Magnetic moments of Nd3Co13B2 (P6/mmm)

The starting structure is Materials Project mp-4603.

VASP relaxed the atoms and the lattice in PBE, with PBE PAW potentials (B, Co, Nd_3), a 520 eV cutoff, Gaussian smearing of 0.1 eV and 6×6×3 k-points along the computed cell's own vectors. The spins are collinear and spin–orbit coupling is left out, so no moment has an orbital part. An atom's moment is the part within a sphere round it, so the atoms' moments needn't add up to the cell's. In a test, such moments on V to Ni lay typically 0.2 to 0.4 μB from measured ordered moments.

Computing times, on virtual CPUs of a shared Intel Xeon server
Method | k-points | Work | Runs | Total CPU time
PBE (VASP) | 6×6×3 | 1 cell of 18 atoms, relaxed | 4 | 12 h
A total includes any relaxation, mostly from another method's geometry, and further runs for band edges, spin states, other properties or references, whose cells and meshes can differ.

The 4f electrons of Nd are frozen in the core, as in Nd³⁺, so no computed moment includes theirs. By Hund's rules the free ion has 3.27 μB, from spin and orbit together, and a crystal's field can lower that. The PBE formation energy is against the pure elements, each relaxed by the same method, and has no fitted corrections. In a test on known compounds, such values lay typically 0.05 eV per atom from measured enthalpies, and over 0.18 in one case of ten. It doesn't show whether the crystal is stable against other compounds.

Net spin moment of the 18-atom cell, without the 4f electrons of Nd: PBE gives 13.69 μB
Formation energy: PBE gives −0.152 eV/atom
Volume: PBE gives 13.28 Å³ per atom

In PBE the state given has parallel spins, and no gap or one of under 0.1 eV. Its spins started with sizes of 2.5 μB on Co. The crystal was first relaxed from a start with parallel spins, and one other pattern of signs was then tried at that geometry. That ended with much the same moments as the first. An order that wasn't tried may lie lower. The relaxation kept the symmetry of the atoms and their starting spins. Any distortions of under 0.02 Å were then averaged out.

The crystal is hexagonal, P6/mmm (No. 191), with a = 5.069 Å, c = 10.737 Å. These and the sites are of the conventional cell, and the computed one has 18 atoms.

Element | Site | Position | Spin moment in PBE, without the 4f electrons of Nd (μB)
B | 2c | 1/3, 2/3, 0 | −0.04
Co | 6i | 0, 1/2, 0.1345 | 0.72
Co | 3g | 0, 1/2, 1/2 | 1.49
Co | 4h | 1/3, 2/3, 0.3186 | 1.56
Nd | 2e | 0, 0, 0.3226 | −0.20
Nd | 1a | 0, 0, 0 | −0.14

The measured lattice constant a is 5.0722 Å (Chen et al., 1999; one of 2 reports), while PBE gives 5.069 Å. The measured lattice constant c is 10.784 Å (Chen et al., 1999; one of 2 reports), while PBE gives 10.737 Å. The measured saturation moment per atom is 1.156 μB (quoted by Szajek, n.d.; it includes the orbital moment).